Crystal record: Sr3Cd2SnGe (C2/c)

This crystal was derived from Sr3Al2SnGe (Imm2) by replacing Al by Cd, then rearranging the Ge and Sn atoms into a pattern of space group C2/c.

How was it computed?
The geometry is from r2SCAN (VASP, 500 eV cutoff) under symmetry constraints. Single-point runs followed with GAM (VASP). Values from PBEsol (VASP) and the machine-learned potential PET-OMat-S follow a separate relaxation.

Computing times, on virtual CPUs of a shared Intel Xeon server
Method | k-points | One run
r2SCAN (VASP) | 5×5×5 | not given
r2SCAN (GPAW) | 5×5×5 | 34 min on 8 CPUs
PBEsol (VASP) | 5×5×5 | not given
GAM (VASP) | 5×5×5 | not given
PET-OMat-S | n/a | under 1 s on 1 CPU
One run is the wall time to compute the 14-atom cell from scratch, at fixed geometry with those k-points, plus any analysis of its bands, orbitals and charges, which differs between methods.

GAM is a nonseparable gradient functional of the Minnesota family, made for molecules, including those with transition metals. The density of states is a broadened average over interpolated bands, and can be 20% or more from the value at the Fermi level itself. The k-mesh alone can make changes of about 3% in the density of states, so its trend here is hardly resolved.

Where are the atoms?
The crystal is monoclinic (C2/c). Its primitive cell in fractional coordinates:
a, b, c = 6.743, 6.748, 10.452 Å; α, β, γ = 89.25°, 108.82°, 92.32°
Cd 0.154 0.7584 0.7815
Cd 0.6275 0.2416 0.7815
Cd 0.9888 0.7416 0.504
Cd 0.5152 0.2584 0.504
Ge 0.4647 0 0.9294
Ge 0.6781 0.5 0.3561
Sn 0.9642 0.5 0.9283
Sn 0.1786 0 0.3572
Sr 0.005 0 0.01
Sr 0.5095 0.5 0.0191
Sr 0.1378 0.5 0.2755
Sr 0.6332 0 0.2664
Sr 0.5714 0.75 0.6428
Sr 0.0714 0.25 0.6428

What is known of its stability?
At 0 K, PET-OMat-S finds no imaginary vibration in a supercell of 56 atoms.

What does the calculation predict?
Formation energy (eV/atom): r2SCAN gives −0.564, PBEsol gives −0.489, PET-OMat-S gives −0.472
Volume per atom (Å³): r2SCAN gives 32.13, PBEsol gives 31.05, PET-OMat-S gives 32.53
Bulk modulus (GPa): PET-OMat-S gives 30
Density of states within 0.4 eV of E_F (states/eV per atom): r2SCAN gives 0.47, PBEsol gives 0.56, GAM gives 0.63

It has no band gap in r2SCAN.